Relaxed structures: C6H10N4O

Hydrostatic pressure was applied to C6H10N4O. The atoms and the lattice relaxed at each pressure.

C6H10N4O (P-1), at 0.5 GPa, relaxed in HSE06+D3 (VASP):
{"group": "P-1", "cell": {"a": 7.027, "b": 8.045, "c": 8.078, "alpha": 95.25, "beta": 113.48, "gamma": 102.48}, "sites": [["C", "2i", 0.1348, 0.5414, 0.2457], ["C", "2i", 0.1457, 0.8075, 0.1108], ["C", "2i", 0.2074, 0.8931, 0.5862], ["C", "2i", 0.2413, 0.6766, 0.1898], ["C", "2i", 0.4266, 0.6971, 0.7211], ["C", "2i", 0.4454, 0.6805, 0.2014], ["H", "2i", 0.0621, 0.7849, 0.5203], ["H", "2i", 0.1097, 0.0921, 0.9532], ["H", "2i", 0.1305, 0.2692, 0.8483], ["H", "2i", 0.1703, 0.0112, 0.6232], ["H", "2i", 0.2828, 0.8347, 0.8429], ["H", "2i", 0.2858, 0.5884, 0.6405], ["H", "2i", 0.286, 0.9137, 0.4948], ["H", "2i", 0.4733, 0.2744, 0.3523], ["H", "2i", 0.4803, 0.333, 0.1473], ["H", "2i", 0.4941, 0.9552, 0.8248], ["N", "2i", 0.0447, 0.1862, 0.8968], ["N", "2i", 0.0455, 0.4294, 0.292], ["N", "2i", 0.3561, 0.8514, 0.7551], ["N", "2i", 0.3831, 0.3123, 0.7882], ["O", "2i", 0.2448, 0.9198, 0.0498]]}

C6H10N4O (P-1), at 0.5 GPa, relaxed in rVV10 (our DFT code):
{"group": "P-1", "cell": {"a": 7.079, "b": 8.001, "c": 8.158, "alpha": 95.99, "beta": 114.31, "gamma": 102.98}, "sites": [["C", "2i", 0.1352, 0.5401, 0.2446], ["C", "2i", 0.1454, 0.8071, 0.1094], ["C", "2i", 0.1977, 0.8875, 0.5791], ["C", "2i", 0.2424, 0.6759, 0.1893], ["C", "2i", 0.421, 0.6912, 0.7177], ["C", "2i", 0.4471, 0.6809, 0.2015], ["H", "2i", 0.0504, 0.776, 0.5087], ["H", "2i", 0.1119, 0.0926, 0.9552], ["H", "2i", 0.1317, 0.2708, 0.8493], ["H", "2i", 0.1612, 0.0068, 0.6178], ["H", "2i", 0.2699, 0.8263, 0.8349], ["H", "2i", 0.2792, 0.5782, 0.6343], ["H", "2i", 0.2794, 0.9102, 0.4915], ["H", "2i", 0.4784, 0.2775, 0.3538], ["H", "2i", 0.4838, 0.3354, 0.1488], ["H", "2i", 0.4866, 0.9546, 0.8253], ["N", "2i", 0.0438, 0.428, 0.2907], ["N", "2i", 0.0468, 0.188, 0.8994], ["N", "2i", 0.3471, 0.8466, 0.751], ["N", "2i", 0.3804, 0.3107, 0.7873], ["O", "2i", 0.244, 0.9205, 0.0479]]}

C6H10N4O (P-1), at 0.5 GPa, relaxed in r2SCAN+D3(BJ) (our DFT code):
{"group": "P-1", "cell": {"a": 7.109, "b": 7.897, "c": 8.133, "alpha": 95.31, "beta": 113.88, "gamma": 103.96}, "sites": [["C", "2i", 0.1303, 0.5368, 0.2431], ["C", "2i", 0.1441, 0.8068, 0.1076], ["C", "2i", 0.2063, 0.8937, 0.5769], ["C", "2i", 0.2377, 0.6734, 0.186], ["C", "2i", 0.4247, 0.6984, 0.7154], ["C", "2i", 0.4384, 0.6777, 0.194], ["H", "2i", 0.0636, 0.7787, 0.5017], ["H", "2i", 0.1104, 0.0953, 0.9548], ["H", "2i", 0.1314, 0.2779, 0.853], ["H", "2i", 0.1641, 0.0098, 0.614], ["H", "2i", 0.264, 0.8225, 0.8251], ["H", "2i", 0.2863, 0.5834, 0.63], ["H", "2i", 0.2945, 0.9241, 0.4954], ["H", "2i", 0.472, 0.2642, 0.3525], ["H", "2i", 0.4836, 0.9596, 0.8261], ["H", "2i", 0.4844, 0.3304, 0.1525], ["N", "2i", 0.0379, 0.4244, 0.2905], ["N", "2i", 0.0458, 0.1906, 0.8998], ["N", "2i", 0.3475, 0.8505, 0.7479], ["N", "2i", 0.3927, 0.3138, 0.7989], ["O", "2i", 0.2432, 0.9222, 0.0478]]}

C6H10N4O (P-1), at 1 GPa, relaxed in HSE06+D3 (VASP):
{"group": "P-1", "cell": {"a": 6.946, "b": 7.198, "c": 7.877, "alpha": 80.31, "beta": 83.41, "gamma": 71.73}, "sites": [["C", "2i", 0.1301, 0.867, 0.7801], ["C", "2i", 0.2149, 0.7774, 0.629], ["C", "2i", 0.2281, 0.5794, 0.6352], ["C", "2i", 0.2692, 0.4399, 0.2558], ["C", "2i", 0.2791, 0.8797, 0.4775], ["C", "2i", 0.4408, 0.2525, 0.0187], ["H", "2i", 0.0527, 0.1139, 0.8942], ["H", "2i", 0.1219, 0.5308, 0.301], ["H", "2i", 0.1374, 0.3184, 0.0994], ["H", "2i", 0.1786, 0.1364, 0.6917], ["H", "2i", 0.2012, 0.5153, 0.0012], ["H", "2i", 0.318, 0.3052, 0.3459], ["H", "2i", 0.3798, 0.5207, 0.2432], ["H", "2i", 0.4211, 0.2275, 0.8905], ["H", "2i", 0.4373, 0.6816, 0.9879], ["H", "2i", 0.4763, 0.1159, 0.1076], ["N", "2i", 0.1201, 0.0526, 0.7867], ["N", "2i", 0.236, 0.4139, 0.6476], ["N", "2i", 0.2511, 0.3867, 0.0867], ["N", "2i", 0.3306, 0.9658, 0.3515], ["O", "2i", 0.0664, 0.766, 0.9118]]}
